Cu2PbSnTe5 (P3m1)

The starting structure is that of Ge2Sb2Te5 (P-3m1), with Ge replaced by Cu and Sb replaced by equal parts of Pb and Sn in one ordered arrangement.

The geometry is from rev-vdW-DF2 (Quantum ESPRESSO, 60 Ry cutoff) under symmetry constraints. Values from LDA (GPAW) follow a separate relaxation.

Computing times, on virtual CPUs of a shared Intel Xeon server
Method | k-points | One run
rev-vdW-DF2 (Quantum ESPRESSO) | 10×10×2 | not given
LDA (GPAW) | 10×10×2 | 1.9 min on 4 CPUs
r2SCAN (GPAW) | 10×10×2 | 10 min on 8 CPUs
One run is the wall time to compute the 9-atom cell from scratch, at fixed geometry with those k-points, plus any analysis of its bands, orbitals and charges, which differs between methods.

A machine-learned potential finds that this structure, once disturbed, distorts and gains at least 29 meV per atom. The density of states is a broadened average over interpolated bands, and can be 20% or more from the value at the Fermi level itself.

data_Cu2PbSnTe5
_symmetry_space_group_name_H-M 'P3m1'
_symmetry_Int_Tables_number 156
_cell_length_a 4.129
_cell_length_b 4.129
_cell_length_c 16.754
_cell_angle_alpha 90
_cell_angle_beta 90
_cell_angle_gamma 120
loop_
_atom_site_label
_atom_site_fract_x
_atom_site_fract_y
_atom_site_fract_z
Cu1 0.3333 0.6667 0.9014
Cu2 0.6667 0.3333 0.0924
Sn1 0 0 0.6939
Te1 0 0 0.995
Te2 0.6667 0.3333 0.8276
Te3 0.3333 0.6667 0.1616
Te4 0.3333 0.6667 0.5914
Te5 0.6667 0.3333 0.4229
Pb1 0 0 0.3137

Property | Method and value
Formation energy (eV/atom) | rev-vdW-DF2 gives −0.076, LDA gives −0.079
Volume per atom (Å³) | rev-vdW-DF2 gives 27.48, LDA gives 25.28
Density of states at E_F (states/eV per atom) | rev-vdW-DF2 gives 0.58, LDA gives 0.54

It has no band gap in rev-vdW-DF2, and the states at the Fermi level are mainly Te p.